Crystal record: K4GaI5 (I4)

This crystal was derived from Rb4GaI5 (I4) by replacing Rb by K.

Method
Structure relaxed by r2SCAN in our DFT code. Also run on that structure: the hybrid HSE06 (our DFT code) and the hybrid RS-DDH+SOC (our DFT code). Relaxed separately: PBEsol (our DFT code).

Computing times, on virtual CPUs of a shared Intel Xeon server
Method | k-points | One run
r2SCAN (our DFT code) | 4×4×4 | 90 s on 1 CPU
PBEsol (our DFT code) | 4×4×4 | 56 s on 1 CPU
SCAN (VASP) | 4×4×4 | not given
HSE06 (our DFT code) | 3×3×3 | 77 s on 2 CPUs
RS-DDH+SOC (our DFT code) | 2×2×2 | 4.8 min on 4 CPUs
One run is the wall time to compute the 10-atom cell from scratch, at fixed geometry with those k-points, plus any analysis of its bands, orbitals and charges, which differs between methods. One run of RS-DDH+SOC (our DFT code) leaves out the run for its permittivity. Semilocal runs correct the energies, forces and stresses of HSE06 (our DFT code) for a coarse k-mesh, and a single run's time leaves them out.

The formation energy's elemental references include the I2 molecule. RS-DDH is a range-separated dielectric-dependent hybrid on PBE, with a quarter of exact exchange within the Thomas-Fermi range and a share 1/ε∞ beyond it. By the cell's electronic permittivity in r2SCAN, 1/ε∞ is 31.0%. The HSE06 k-mesh is coarse, which can put its gap about 0.05 eV off.

Structure
data_K4GaI5
_symmetry_space_group_name_H-M 'I4'
_symmetry_Int_Tables_number 79
_cell_length_a 11.078
_cell_length_b 11.078
_cell_length_c 7.041
_cell_angle_alpha 90
_cell_angle_beta 90
_cell_angle_gamma 90
loop_
_atom_site_label
_atom_site_fract_x
_atom_site_fract_y
_atom_site_fract_z
Ga1 0 0 0.4873
K1 0.098 0.2996 0.0006
I1 0 0 0.0496
I2 0.4032 0.208 0.0005

K has 6 I at 3.51 to 3.58 Å; Ga has 6 I at 3.08 to 3.96 Å.

Properties
Band gap (eV): r2SCAN gives 3.45, HSE06 gives 3.87, PBEsol gives 2.91, RS-DDH+SOC gives 4.85
Formation energy (eV/atom): r2SCAN gives −1.537, PBEsol gives −1.379
Volume per atom (Å³): r2SCAN gives 43.21, PBEsol gives 41.19
Mean static permittivity: PBEsol gives 9.2
Bulk modulus (GPa): PBEsol gives 13
Harmonic-mean electron mass (m_e): r2SCAN gives 0.544, HSE06 gives 0.526, PBEsol gives 0.505
Harmonic-mean hole mass (m_e): r2SCAN gives 1.22, HSE06 gives 1.13, PBEsol gives 1.06

In r2SCAN the gap is nearly direct; the valence edge is mainly I p and Ga s; the conduction edge is mainly Ga p.

Stability
At 0 K, r2SCAN finds no imaginary vibration at the zone centre.